Hexagonal V5CoAs3 from first principles

The starting structure is that of Ti5CuSb3 (P63/mcm), with Cu replaced by Co, Ti replaced by V, and Sb replaced by As.

VASP relaxed the atoms and the lattice in PBE, with PBE PAW potentials (V_pv, Co, As), a 520 eV cutoff, Gaussian smearing of 0.1 eV and 4×4×5 k-points along the computed cell's own vectors. The spins are collinear and spin–orbit coupling is left out, so no moment has an orbital part. An atom's moment is the part within a sphere round it, so the atoms' moments needn't add up to the cell's.

Computing times, on virtual CPUs of a shared Intel Xeon server
Method | k-points | Work | Runs | Total CPU time
PBE (VASP) | 4×4×5 | 1 cell of 18 atoms, relaxed | 4 | 1.7 h
A total includes any relaxation, mostly from another method's geometry, and further runs for band edges, spin states, other properties or references, whose cells and meshes can differ.

A machine-learned potential finds that the relaxed structure, once disturbed, distorts and gains about 8 meV per atom or more. The PBE formation energy is against the pure elements, each relaxed by the same method, and has no fitted corrections. In a test on known compounds, such values lay typically 0.05 eV per atom from measured enthalpies, and over 0.18 in one case of ten. It doesn't show whether the crystal is stable against other compounds.

Property | Method and value
Net spin moment of the 18-atom cell | PBE gives 0.01 μB
Formation energy | PBE gives −0.305 eV/atom
Volume | PBE gives 13.45 Å³ per atom

In PBE the state given has no atom with a moment of 0.1 μB or more, and no gap or one of under 0.1 eV. Its spins started with sizes of 2.5 μB on V and 2.5 μB on Co. The crystal was first relaxed from a start with parallel spins, and two other patterns of signs were then tried at that geometry. Both ended with much the same moments as the first. An order that wasn't tried may lie lower. The relaxation kept the symmetry of the atoms and their starting spins. Any distortions of under 0.02 Å were then averaged out.

The crystal is hexagonal (P63/mcm). Its 18-atom cell in JSON:
{"lattice_angstrom": [[7.5048, 0.0, 0.0], [-3.7524, 6.4993, 0.0], [0.0, 0.0, 4.9643]], "species": ["V", "V", "V", "V", "V", "V", "V", "V", "V", "V", "Co", "Co", "As", "As", "As", "As", "As", "As"], "fractional": [[0.3333, 0.6667, 0.0], [0.6667, 0.3333, 0.0], [0.6667, 0.3333, 0.5], [0.3333, 0.6667, 0.5], [0.7233, 0.0, 0.75], [0.0, 0.7233, 0.75], [0.2767, 0.2767, 0.75], [0.2767, 0.0, 0.25], [0.0, 0.2767, 0.25], [0.7233, 0.7233, 0.25], [0.0, 0.0, 0.5], [0.0, 0.0, 0.0], [0.3806, 0.0, 0.75], [0.0, 0.3806, 0.75], [0.6194, 0.6194, 0.75], [0.6194, 0.0, 0.25], [0.0, 0.6194, 0.25], [0.3806, 0.3806, 0.25]]}

Spin moments in μB, in the same order of atoms:
PBE: 0.00 0.00 0.00 0.00 0.00 0.00 0.00 0.00 0.00 0.00 0.00 0.00 0.00 0.00 0.00 0.00 0.00 0.00